Cubic Fe4HfMnO8 from first principles

This crystal was derived from Fe2TiO4 (Fd-3m) by replacing Ti by Hf, then replacing 50% of the Hf by Mn in an ordered pattern.

How was it computed?
GPAW relaxed the cell in PBE, with GPAW's PBE PAW data sets, plane waves to 800 eV, Gaussian smearing of 0.1 eV. A copy was also relaxed with the machine-learned potential MACE-MPA-0.

Computing times, on virtual CPUs of a shared server
Method | k-points | One run
PBE (GPAW) | 6×6×6 | 2.1 min on 8 CPUs
r2SCAN (VASP) | 6×6×6 | not given
MACE-MPA-0 | n/a | under 1 s on 1 CPU
One run is the wall time to compute the 14-atom cell from scratch, at fixed geometry with those k-points, plus any analysis of its bands, orbitals and charges, which differs between methods.

A machine-learned potential finds that this structure, once disturbed, distorts and gains at least 18 meV per atom. The density of states is a broadened average over interpolated bands, and can be 20% or more from the value at the Fermi level itself. PBE often misses the gap of magnetic compounds like this one. The formation energy's elemental references include antiferromagnetic fcc Mn. Bulk Fe4HfMnO8 was computed with parallel spins. At its relaxed geometry under PBE, the lower of two antiparallel starts ends about 225 meV per magnetic atom lower, so the moment, gap and stability given are not the ground state's.

Where are the atoms?
data_Fe4HfMnO8
_symmetry_space_group_name_H-M 'F-43m'
_symmetry_Int_Tables_number 216
_cell_length_a 8.68
_cell_length_b 8.68
_cell_length_c 8.68
_cell_angle_alpha 90
_cell_angle_beta 90
_cell_angle_gamma 90
loop_
_atom_site_label
_atom_site_fract_x
_atom_site_fract_y
_atom_site_fract_z
O1 0.1173 0.1173 0.6173
O2 0.1324 0.1324 0.1324
Mn1 0.25 0.25 0.75
Hf1 0 0 0
Fe1 0.1206 0.1206 0.3794

What does the calculation predict?
Property | PBE | MACE-MPA-0
Formation energy (eV/atom) | −1.516 | n/a
Spin moment per atom (μB) | 1.57 | n/a
Volume per atom (Å³) | 11.68 | 12.10
Density of states within 0.4 eV of E_F (states/eV per atom) | 0.76 | n/a

It has no band gap in PBE, and the states at the Fermi level are mainly Fe d. r2SCAN in the program VASP disagrees on the density of states within 0.4 eV of E_F, giving 0.57 states/eV per atom. Local-orbital PBE in the program CP2K has no result, as it didn't converge within the allowed steps.

What is known of its stability?
At 0 K, MACE-MPA-0 finds it unstable, with imaginary vibration at the zone centre (down to 363i cm⁻¹).